Relaxed structures: Mg6ZnAl

In Mg6ZnAl, a fraction x of the Al atoms was replaced by Ga. Every composition used one cell of 16 atoms with 2 of these sites, and the atoms and the lattice relaxed.

Mg6ZnAl (Cmmm), relaxed in PBEsol (VASP):
{"group": "Cmmm", "cell": {"a": 6.107, "b": 6.108, "c": 8.647}, "sites": [["Al", "2c", 0, 0.5, 0.5], ["Mg", "2a", 0, 0, 0], ["Mg", "2d", 0, 0, 0.5], ["Mg", "8m", 0.25, 0.25, 0.2473], ["Zn", "2b", 0, 0.5, 0]]}

Mg6ZnAl (Cmmm), relaxed in OFR2 (VASP):
{"group": "Cmmm", "cell": {"a": 6.071, "b": 6.072, "c": 8.567}, "sites": [["Al", "2c", 0, 0.5, 0.5], ["Mg", "2a", 0, 0, 0], ["Mg", "2d", 0, 0, 0.5], ["Mg", "8m", 0.25, 0.25, 0.2467], ["Zn", "2b", 0, 0.5, 0]]}

Mg12Zn2AlGa (P4/mmm), relaxed in r2SCAN (VASP):
{"group": "P4/mmm", "cell": {"a": 6.088, "c": 8.615}, "sites": [["Al", "1b", 0, 0, 0.5], ["Ga", "1d", 0.5, 0.5, 0.5], ["Mg", "2e", 0, 0.5, 0.5], ["Mg", "2f", 0, 0.5, 0], ["Mg", "8r", 0.2503, 0.2503, 0.2485], ["Zn", "1a", 0, 0, 0], ["Zn", "1c", 0.5, 0.5, 0]]}

Mg12Zn2AlGa (P4/mmm), relaxed in OFR2 (VASP):
{"group": "P4/mmm", "cell": {"a": 6.048, "c": 8.555}, "sites": [["Al", "1b", 0, 0, 0.5], ["Ga", "1d", 0.5, 0.5, 0.5], ["Mg", "2e", 0, 0.5, 0.5], ["Mg", "2f", 0, 0.5, 0], ["Mg", "8r", 0.2505, 0.2505, 0.2475], ["Zn", "1a", 0, 0, 0], ["Zn", "1c", 0.5, 0.5, 0]]}

Mg6ZnGa (P4/mmm), relaxed in PBEsol (VASP):
{"group": "P4/mmm", "cell": {"a": 4.294, "c": 8.61}, "sites": [["Ga", "1d", 0.5, 0.5, 0.5], ["Mg", "1a", 0, 0, 0], ["Mg", "1b", 0, 0, 0.5], ["Mg", "4i", 0, 0.5, 0.249], ["Zn", "1c", 0.5, 0.5, 0]]}
